ScPtAl (Pnma)

The starting structure is a calculated one from the Open Quantum Materials Database.

How was it computed?
The geometry is from r2SCAN (our DFT code, 500 eV cutoff) under symmetry constraints. Single-point runs followed with the hybrid HSE06 (our DFT code). Values from PBEsol (our DFT code) follow a separate relaxation.

Computing times, on virtual CPUs of a shared AMD EPYC server
Method | k-points | One run
r2SCAN (our DFT code) | 5×7×4 | 68 s on 1 CPU
r2SCAN (VASP) | 5×7×4 | not given
PBEsol (our DFT code) | 5×7×4 | 43 s on 1 CPU
r2SCAN+SOC (our DFT code) | 5×7×4 | 82 s on 6 CPUs
HSE06 (our DFT code) | 5×7×4 | 61 s on 6 CPUs
HSE12s+SOC (our DFT code) | 5×7×4 | 3.3 min on 16 CPUs
One run is the wall time to compute the 12-atom cell from scratch, at fixed geometry with those k-points, plus any analysis of its bands, orbitals and charges, which differs between methods.

HSE06 tends to make a metal's bands too wide and its moments too large, so a GGA is often nearer to measurement. The density of states is a broadened average over interpolated bands, and can be 20% or more from the value at the Fermi level itself.

What does the calculation predict?
Formation energy (eV/atom): r2SCAN gives −1.246, PBEsol gives −1.144
Volume per atom (Å³): r2SCAN gives 17.46, PBEsol gives 17.17
Bulk modulus (GPa): PBEsol gives 134
Density of states within 0.4 eV of E_F (states/eV per atom): r2SCAN gives 0.49, HSE06 gives 0.38, PBEsol gives 0.53

It has no band gap in r2SCAN. It has none in HSE06 or HSE12s+SOC either.

What has been measured?
The measured lattice constant b is 4.2863 Å (Radzieowski et al., 2016), while r2SCAN gives 4.306 Å. The measured lattice constant a is 6.4283 Å at 295 K (Radzieowski et al., 2016), while r2SCAN gives 6.454 Å. The measured lattice constant c is 7.5438 Å (Radzieowski et al., 2016), while r2SCAN gives 7.538 Å. The measured volume per atom is 17.33 Å³ (Radzieowski et al., 2016), while r2SCAN gives 17.46 Å³.

What is known of its stability?
At 0 K, PBEsol finds no imaginary vibration at the zone centre.

Where are the atoms?
The crystal is orthorhombic (Pnma). Its primitive cell in extended XYZ format, in Å:
12
Lattice="6.454 0 0 0 4.3061 0 0 0 7.5382" pbc="T T T"
Al 4.199 1.077 0.475
Al 2.255 3.23 7.063
Al 5.482 3.23 4.244
Al 0.972 1.077 3.294
Sc 3.385 1.077 5.155
Sc 3.069 3.23 2.383
Sc 6.296 3.23 1.386
Sc 0.158 1.077 6.152
Pt 4.916 1.077 2.91
Pt 1.538 3.23 4.628
Pt 4.765 3.23 6.679
Pt 1.689 1.077 0.859